Relaxed structures: Ca2MgAu3Al4

In Ca2MgAu3Al4, one Al atom in 12 (site 3 of 3) was replaced by Ge or Sn. All runs used one cell of 30 atoms, in which the atoms and the lattice relaxed.

Ca2MgAu3Al4 (C222), relaxed in r2SCAN+D3(BJ)-ATM:
{"group": "C222", "cell": {"a": 6.031, "b": 6.037, "c": 11.137}, "sites": [["Al", "2c", 0, 0.5, 0.5], ["Al", "2d", 0, 0, 0.5], ["Al", "4k", 0.25, 0.25, 0.8537], ["Au", "2b", 0, 0.5, 0], ["Au", "4k", 0.25, 0.25, 0.6298], ["Ca", "4k", 0.25, 0.25, 0.2565], ["Mg", "2a", 0, 0, 0]]}

Ca2MgAu3Al4 (C222), relaxed in HISS:
{"group": "C222", "cell": {"a": 6.086, "b": 6.093, "c": 11.166}, "sites": [["Al", "2c", 0, 0.5, 0.5], ["Al", "2d", 0, 0, 0.5], ["Al", "4k", 0.25, 0.25, 0.8531], ["Au", "2b", 0, 0.5, 0], ["Au", "4k", 0.25, 0.25, 0.6286], ["Ca", "4k", 0.25, 0.25, 0.2567], ["Mg", "2a", 0, 0, 0]]}

Ge substituting for Al (site 3 of 3) in Ca2MgAu3Al4 (C222), 1 in 12, relaxed in r2SCAN:
30
Lattice="4.2837 -4.272 0 -4.273 -8.5333 0 0 0 -11.2257" pbc="T T T"
Au -2.006 -6.411 -11.157
Au 2.145 -6.404 -11.208
Mg 0.004 -4.268 -11.191
Au 2.013 -2.126 -11.157
Al -2.133 -8.535 -9.597
Al 2.115 -8.52 -9.577
Al 2.175 -4.288 -9.577
Ca -0.012 -6.398 -8.362
Ca 0.019 -2.139 -8.362
Ca 0.009 -10.671 -8.296
Au -2.133 -8.535 -7.1
Au -2.125 -4.253 -7.064
Au 2.132 -4.283 -7.064
Al 0.002 -8.503 -5.635
Al -2.099 -6.405 -5.629
Al 2.145 -6.404 -5.582
Al 0.004 -4.268 -5.58
Al 2.106 -2.132 -5.629
Al 0.006 -0.034 -5.635
Au 0.009 -10.671 -4.28
Au 0.007 -6.411 -4.114
Au 0 -2.125 -4.114
Ca -2.164 -4.325 -2.87
Ca 2.171 -4.212 -2.87
Ca -2.133 -8.535 -2.847
Ge 0.009 -10.671 -1.761
Al 0.061 -6.405 -1.611
Al -0.053 -2.132 -1.611
Mg 0.012 -12.653 -0.065
Mg 0.006 -8.689 -0.065

Ge substituting for Al (site 3 of 3) in Ca2MgAu3Al4 (C222), 1 in 12, relaxed in PBEsol (doubtful: it relaxed to a cell whose proportions differ from the given one's by over 8%):
30
Lattice="4.234 -4.2252 0 -4.2272 -8.4435 0 0 0 -11.2956" pbc="T T T"
Au 2.119 -6.335 -11.278
Mg 0.002 -4.223 -11.259
Au -2.005 -6.342 -11.245
Au 2.01 -2.104 -11.245
Al -2.111 -8.445 -9.653
Al 2.092 -8.431 -9.625
Al 2.147 -4.24 -9.625
Ca 0.006 -10.557 -8.357
Ca -0.013 -6.331 -8.4
Ca 0.018 -2.115 -8.4
Au -2.111 -8.445 -7.161
Au -2.107 -4.213 -7.121
Au 2.111 -4.233 -7.121
Al -0.004 -8.422 -5.665
Al -2.086 -6.341 -5.661
Al 2.091 -2.105 -5.661
Al 0.008 -0.024 -5.665
Al 2.119 -6.335 -5.621
Al 0.002 -4.223 -5.619
Au 0.006 -10.557 -4.265
Au 0.003 -6.343 -4.134
Au 0.002 -2.102 -4.134
Ca 2.093 -8.499 -2.897
Ca -2.111 -8.445 -2.864
Ca 2.145 -4.172 -2.897
Ge 0.006 -10.557 -1.754
Al 0.056 -6.326 -1.64
Al -0.052 -2.119 -1.64
Mg 0.001 -12.545 -0.062
Mg 0.01 -8.569 -0.062

Ge substituting for Al (site 3 of 3) in Ca2MgAu3Al4 (C222), 1 in 12, relaxed in r2SCAN+D3(BJ)-ATM:
30
Lattice="4.2569 -4.2481 0 -4.2454 -8.4848 0 0 0 -11.212" pbc="T T T"
Au -2.001 -6.374 -11.15
Au 2.132 -6.368 -11.193
Mg 0.004 -4.244 -11.177
Au 2.008 -2.114 -11.15
Al -2.119 -8.487 -9.588
Al 2.104 -8.473 -9.564
Al 2.16 -4.264 -9.564
Ca -0.011 -6.362 -8.351
Ca 0.019 -2.126 -8.351
Ca 0.01 -10.611 -8.294
Au -2.119 -8.487 -7.1
Au 2.121 -4.258 -7.061
Au -2.113 -4.231 -7.061
Al 0 -8.459 -5.627
Al -2.088 -6.37 -5.622
Al 2.132 -6.368 -5.576
Al 0.004 -4.244 -5.573
Al 2.096 -2.118 -5.622
Al 0.007 -0.03 -5.627
Au 0.01 -10.611 -4.259
Au 0.006 -6.377 -4.105
Au 0.002 -2.112 -4.105
Ca -2.15 -4.299 -2.866
Ca 2.158 -4.19 -2.866
Ca -2.119 -8.487 -2.839
Ge 0.01 -10.611 -1.747
Al 0.06 -6.363 -1.612
Al -0.053 -2.125 -1.612
Mg 0.009 -12.593 -0.065
Mg 0.01 -8.628 -0.065

Ge substituting for Al (site 3 of 3) in Ca2MgAu3Al4 (C222), 1 in 12, relaxed in HSE06:
30
Lattice="4.2968 -4.2906 0 -4.2842 -8.5687 0 0 0 -11.25" pbc="T T T"
Au -2.023 -6.438 -11.196
Au 2.153 -6.432 -11.229
Mg 0.004 -4.286 -11.21
Au 2.031 -2.135 -11.196
Al -2.138 -8.571 -9.619
Al 2.122 -8.559 -9.593
Al 2.183 -4.305 -9.593
Ca -0.012 -6.426 -8.379
Ca 0.02 -2.147 -8.379
Ca 0.01 -10.716 -8.321
Au -2.138 -8.571 -7.116
Au -2.131 -4.271 -7.072
Au 2.139 -4.301 -7.072
Al -0.001 -8.543 -5.646
Al -2.107 -6.435 -5.643
Al 2.153 -6.432 -5.595
Al 0.004 -4.286 -5.588
Al 2.115 -2.138 -5.643
Al 0.009 -0.03 -5.646
Au 0.01 -10.716 -4.283
Au 0.007 -6.441 -4.127
Au 0.002 -2.132 -4.127
Ca -2.138 -8.571 -2.852
Ca 2.124 -8.632 -2.877
Ca 2.181 -4.231 -2.877
Ge 0.01 -10.716 -1.753
Al 0.063 -6.422 -1.618
Al -0.055 -2.151 -1.618
Mg 0.012 -12.718 -0.066
Mg 0.009 -8.714 -0.066

Sn substituting for Al (site 3 of 3) in Ca2MgAu3Al4 (C222), 1 in 12, relaxed in r2SCAN:
30
Lattice="4.2949 -4.3024 0 -4.2879 -8.5978 0 0 0 -11.2822" pbc="T T T"
Mg 0.018 -8.554 -11.274
Au 2.15 -6.451 -11.28
Mg -0.013 -0.046 -11.274
Au -1.978 -6.446 -11.152
Mg 0.002 -4.3 -11.249
Au 1.983 -2.155 -11.152
Al -2.142 -8.599 -9.609
Al 2.144 -8.583 -9.601
Al 2.156 -4.319 -9.601
Ca 0.006 -10.75 -8.362
Ca -0.009 -6.447 -8.386
Ca 0.013 -2.153 -8.386
Au -2.142 -8.599 -7.111
Au -2.129 -4.282 -7.095
Au 2.133 -4.319 -7.095
Al 0.008 -8.551 -5.674
Al -2.095 -6.442 -5.679
Al 2.1 -2.158 -5.679
Al -0.003 -0.049 -5.674
Al 2.15 -6.451 -5.632
Al 0.002 -4.3 -5.623
Au 0.006 -10.75 -4.37
Au 0.005 -6.448 -4.162
Au -0.001 -2.152 -4.162
Ca -2.142 -8.599 -2.943
Ca 2.138 -8.601 -2.932
Ca 2.161 -4.301 -2.932
Sn 0.006 -10.75 -1.667
Al 0.036 -6.408 -1.661
Al -0.031 -2.192 -1.661

Sn substituting for Al (site 3 of 3) in Ca2MgAu3Al4 (C222), 1 in 12, relaxed in PBEsol (doubtful: it relaxed to a cell whose proportions differ from the given one's by over 8%):
30
Lattice="4.2411 -4.2539 0 -4.2408 -8.5075 0 0 0 -11.3605" pbc="T T T"
Au 2.121 -6.381 -11.358
Mg 0.016 -8.473 -11.347
Mg 0 -4.254 -11.337
Mg -0.015 -0.034 -11.347
Au -1.976 -6.375 -11.231
Au 1.976 -2.132 -11.231
Al -2.12 -8.508 -9.666
Al 2.121 -8.485 -9.657
Al 2.12 -4.276 -9.657
Ca 0 -10.634 -8.413
Ca -0.014 -6.381 -8.434
Ca 0.014 -2.127 -8.434
Au -2.12 -8.508 -7.176
Au 2.107 -4.272 -7.16
Au -2.106 -4.236 -7.16
Al 0.003 -8.463 -5.71
Al -2.077 -6.373 -5.72
Al 2.121 -6.381 -5.67
Al 0 -4.254 -5.663
Al 2.077 -2.134 -5.72
Al -0.003 -0.045 -5.71
Au 0 -10.634 -4.375
Au 0 -6.378 -4.177
Au 0 -2.129 -4.177
Ca -2.12 -8.508 -2.979
Ca 2.112 -8.503 -2.964
Ca 2.129 -4.258 -2.964
Sn 0 -10.634 -1.692
Al 0.025 -6.35 -1.68
Al -0.025 -2.158 -1.68

Sn substituting for Al (site 3 of 3) in Ca2MgAu3Al4 (C222), 1 in 12, relaxed in r2SCAN+D3(BJ)-ATM:
30
Lattice="4.2681 -4.2758 0 -4.2614 -8.545 0 0 0 -11.2745" pbc="T T T"
Mg 0.02 -8.507 -11.263
Au 2.136 -6.412 -11.271
Mg -0.015 -0.04 -11.263
Mg 0.002 -4.274 -11.248
Au -1.973 -6.407 -11.146
Au 1.977 -2.141 -11.146
Al -2.128 -8.546 -9.603
Al 2.137 -8.53 -9.593
Al 2.136 -4.293 -9.593
Ca 0.006 -10.684 -8.359
Ca -0.007 -6.41 -8.38
Ca 0.012 -2.137 -8.38
Au -2.128 -8.546 -7.115
Au -2.115 -4.255 -7.098
Au 2.12 -4.292 -7.098
Al 0.008 -8.499 -5.67
Al -2.082 -6.403 -5.676
Al 2.086 -2.145 -5.676
Al -0.003 -0.048 -5.67
Al 2.136 -6.412 -5.627
Al 0.002 -4.274 -5.618
Au 0.006 -10.684 -4.359
Au 0.005 -6.409 -4.151
Au -0.001 -2.138 -4.151
Ca -2.128 -8.546 -2.941
Ca 2.128 -8.549 -2.929
Ca 2.145 -4.274 -2.929
Sn 0.006 -10.684 -1.669
Al 0.036 -6.375 -1.659
Al -0.031 -2.172 -1.659

Sn substituting for Al (site 3 of 3) in Ca2MgAu3Al4 (C222), 1 in 12, relaxed in HSE06:
30
Lattice="4.313 -4.3219 0 -4.3024 -8.6333 0 0 0 -11.2958" pbc="T T T"
Mg 0.019 -8.593 -11.29
Au 2.16 -6.479 -11.292
Mg 0.004 -4.318 -11.256
Mg -0.012 -0.044 -11.29
Au -1.99 -6.473 -11.176
Au 1.997 -2.164 -11.176
Al -2.148 -8.635 -9.622
Al 2.151 -8.622 -9.61
Al 2.169 -4.337 -9.61
Ca 0.009 -10.796 -8.374
Ca -0.008 -6.476 -8.398
Ca 0.015 -2.161 -8.398
Au -2.148 -8.635 -7.117
Au -2.135 -4.298 -7.098
Au 2.142 -4.338 -7.098
Al 0.009 -8.586 -5.681
Al -2.099 -6.469 -5.687
Al 2.106 -2.168 -5.687
Al -0.002 -0.051 -5.681
Al 2.16 -6.479 -5.637
Al 0.004 -4.318 -5.626
Au 0.009 -10.796 -4.379
Au 0.007 -6.476 -4.169
Au 0 -2.161 -4.169
Ca -2.148 -8.635 -2.942
Ca 2.147 -8.639 -2.933
Ca 2.173 -4.32 -2.933
Sn 0.009 -10.796 -1.671
Al 0.039 -6.43 -1.663
Al -0.032 -2.207 -1.663

Sn substituting for Al (site 3 of 3) in Ca2MgAu3Al4 (C222), 1 in 12, relaxed in HISS:
30
Lattice="4.308 -4.3174 0 -4.2947 -8.6216 0 0 0 -11.2967" pbc="T T T"
Mg 0.02 -8.588 -11.295
Au 2.158 -6.472 -11.291
Mg 0.004 -4.313 -11.255
Mg -0.011 -0.038 -11.295
Au -1.991 -6.466 -11.182
Au 1.999 -2.16 -11.182
Al -2.143 -8.624 -9.619
Al 2.148 -8.615 -9.607
Al 2.169 -4.328 -9.607
Ca 0.011 -10.783 -8.369
Ca -0.005 -6.468 -8.398
Ca 0.014 -2.158 -8.398
Au -2.143 -8.624 -7.118
Au -2.131 -4.293 -7.098
Au 2.14 -4.333 -7.098
Al 0.011 -8.574 -5.68
Al -2.093 -6.461 -5.687
Al 2.102 -2.165 -5.687
Al -0.002 -0.052 -5.68
Al 2.158 -6.472 -5.638
Al 0.004 -4.313 -5.624
Au 0.011 -10.783 -4.379
Au 0.009 -6.468 -4.167
Au -0.001 -2.158 -4.167
Ca -2.143 -8.624 -2.943
Ca 2.145 -8.631 -2.936
Ca 2.172 -4.312 -2.936
Sn 0.011 -10.783 -1.676
Al 0.044 -6.421 -1.665
Al -0.035 -2.205 -1.665
